Relaxed structures: Sc6Co3AsP2

Hydrostatic pressure was applied to Sc6Co3AsP2. The atoms and the lattice relaxed at each pressure.

Sc6Co3AsP2 (C2), at 2.5 GPa, relaxed in r2SCAN:
{"group": "C2", "cell": {"a": 8.363, "b": 9.729, "c": 5.198, "beta": 111.61}, "sites": [["As", "2b", 0, 0.9289, 0.5], ["Co", "2a", 0, 0.2841, 0], ["Co", "4c", 0.1669, 0.7757, 0.3228], ["P", "4c", 0.1685, 0.4244, 0.8341], ["Sc", "2a", 0, 0.998, 0], ["Sc", "2b", 0, 0.2164, 0.5], ["Sc", "4c", 0.1618, 0.497, 0.3322], ["Sc", "4c", 0.1694, 0.7115, 0.8346]]}

Sc6Co3AsP2 (C2), at 2.5 GPa, relaxed in PBEsol:
{"group": "C2", "cell": {"a": 8.298, "b": 9.628, "c": 5.154, "beta": 111.74}, "sites": [["As", "2b", 0, 0.9287, 0.5], ["Co", "2a", 0, 0.2842, 0], ["Co", "4c", 0.1668, 0.7765, 0.3224], ["P", "4c", 0.1686, 0.4244, 0.8345], ["Sc", "2a", 0, 0.9982, 0], ["Sc", "2b", 0, 0.2161, 0.5], ["Sc", "4c", 0.1616, 0.497, 0.3323], ["Sc", "4c", 0.1695, 0.7107, 0.8342]]}

Sc6Co3AsP2 (C2), at 5 GPa, relaxed in r2SCAN:
{"group": "C2", "cell": {"a": 8.318, "b": 9.67, "c": 5.164, "beta": 111.8}, "sites": [["As", "2b", 0, 0.9292, 0.5], ["Co", "2a", 0, 0.2831, 0], ["Co", "4c", 0.1669, 0.7751, 0.3233], ["P", "4c", 0.1686, 0.4248, 0.8343], ["Sc", "2a", 0, 0.9988, 0], ["Sc", "2b", 0, 0.2161, 0.5], ["Sc", "4c", 0.1618, 0.4975, 0.3322], ["Sc", "4c", 0.1692, 0.7111, 0.8344]]}

Sc6Co3AsP2 (C2), at 5 GPa, relaxed in PBEsol:
{"group": "C2", "cell": {"a": 8.253, "b": 9.572, "c": 5.12, "beta": 111.92}, "sites": [["As", "2b", 0, 0.929, 0.5], ["Co", "2a", 0, 0.2832, 0], ["Co", "4c", 0.1667, 0.7758, 0.3226], ["P", "4c", 0.1687, 0.4249, 0.8347], ["Sc", "2a", 0, 0.999, 0], ["Sc", "2b", 0, 0.2158, 0.5], ["Sc", "4c", 0.1617, 0.4976, 0.3323], ["Sc", "4c", 0.1694, 0.7104, 0.8339]]}

Sc6Co3AsP2 (C2), at 7.5 GPa, relaxed in r2SCAN:
{"group": "C2", "cell": {"a": 8.277, "b": 9.615, "c": 5.132, "beta": 111.99}, "sites": [["As", "2b", 0, 0.9295, 0.5], ["Co", "2a", 0, 0.2823, 0], ["Co", "4c", 0.1669, 0.7747, 0.3235], ["P", "4c", 0.1687, 0.4252, 0.8345], ["Sc", "2a", 0, 0.9995, 0], ["Sc", "2b", 0, 0.2159, 0.5], ["Sc", "4c", 0.1618, 0.498, 0.3322], ["Sc", "4c", 0.1692, 0.7108, 0.8342]]}

Sc6Co3AsP2 (C2), at 7.5 GPa, relaxed in PBEsol:
{"group": "C2", "cell": {"a": 8.211, "b": 9.52, "c": 5.089, "beta": 112.1}, "sites": [["As", "2b", 0, 0.9293, 0.5], ["Co", "2a", 0, 0.2823, 0], ["Co", "4c", 0.1667, 0.7752, 0.3228], ["P", "4c", 0.1688, 0.4252, 0.8349], ["Sc", "2a", 0, 0.9998, 0], ["Sc", "2b", 0, 0.2156, 0.5], ["Sc", "4c", 0.1617, 0.4982, 0.3324], ["Sc", "4c", 0.1693, 0.7101, 0.8337]]}

Sc6Co3AsP2 (C2), at 10 GPa, relaxed in r2SCAN:
{"group": "C2", "cell": {"a": 8.238, "b": 9.564, "c": 5.103, "beta": 112.16}, "sites": [["As", "2b", 0, 0.9297, 0.5], ["Co", "2a", 0, 0.2815, 0], ["Co", "4c", 0.1669, 0.7742, 0.3237], ["P", "4c", 0.1687, 0.4255, 0.8345], ["Sc", "2a", 0, 0.0001, 0], ["Sc", "2b", 0, 0.2156, 0.5], ["Sc", "4c", 0.1619, 0.4984, 0.3323], ["Sc", "4c", 0.1691, 0.7106, 0.834]]}

Sc6Co3AsP2 (C2), at 10 GPa, relaxed in PBEsol:
{"group": "C2", "cell": {"a": 8.173, "b": 9.473, "c": 5.059, "beta": 112.29}, "sites": [["As", "2b", 0, 0.9296, 0.5], ["Co", "2a", 0, 0.2816, 0], ["Co", "4c", 0.1666, 0.7748, 0.3229], ["P", "4c", 0.1689, 0.4255, 0.835], ["Sc", "2a", 0, 0.0004, 0], ["Sc", "2b", 0, 0.2153, 0.5], ["Sc", "4c", 0.1617, 0.4986, 0.3324], ["Sc", "4c", 0.1693, 0.7098, 0.8334]]}
